Relaxed structures: V2AlO4

Shear strain was applied to V2AlO4 between [110] and [001]. The strain is the decrease of the right angle between them, in hundredths of a radian. Indices refer to the conventional cell of the ordered crystal (Fd-3m). Only the atoms relaxed in the strained cells.

V2AlO4 (Fd-3m), relaxed in LDA (Quantum ESPRESSO):
{"group": "Fd-3m", "origin": 2, "cell": {"a": 8.043}, "sites": [["Al", "8a", 0.125, 0.125, 0.125], ["O", "32e", 0.0004, 0.0004, 0.2496], ["V", "16d", 0, 0, 0.5]]}

V2AlO4 (Fd-3m), +2.25% shear strain between [110] and [001], relaxed in LDA (Quantum ESPRESSO):
{"group": "C2/m", "cell": {"a": 9.746, "b": 5.687, "c": 5.687, "beta": 124.4}, "sites": [["Al", "4i", 0.125, 0, 0.3776], ["O", "4i", 0.2492, 0, 0.7481], ["O", "4i", 0.2499, 0.5, 0.7496], ["O", "8j", 0.0004, 0.2493, 0.2509], ["V", "2b", 0, 0.5, 0], ["V", "2d", 0, 0.5, 0.5], ["V", "4e", 0.25, 0.25, 0]]}

V2AlO4 (Fd-3m), +4.5% shear strain between [110] and [001], relaxed in LDA (Quantum ESPRESSO):
{"group": "C2/m", "cell": {"a": 9.642, "b": 5.687, "c": 5.689, "beta": 123.54}, "sites": [["Al", "4i", 0.1249, 0, 0.3801], ["O", "4i", 0.2488, 0, 0.7473], ["O", "4i", 0.2494, 0.5, 0.7496], ["O", "8j", 0.0003, 0.2493, 0.2514], ["V", "2b", 0, 0.5, 0], ["V", "2d", 0, 0.5, 0.5], ["V", "4e", 0.25, 0.25, 0]]}

V2AlO4 (Fd-3m), +6.75% shear strain between [110] and [001], relaxed in LDA (Quantum ESPRESSO):
{"group": "C2/m", "cell": {"a": 9.538, "b": 5.687, "c": 5.69, "beta": 122.67}, "sites": [["Al", "4i", 0.1248, 0, 0.3826], ["O", "4i", 0.2483, 0, 0.7466], ["O", "4i", 0.249, 0.5, 0.7497], ["O", "8j", 0.0003, 0.2493, 0.2518], ["V", "2b", 0, 0.5, 0], ["V", "2d", 0, 0.5, 0.5], ["V", "4e", 0.25, 0.25, 0]]}
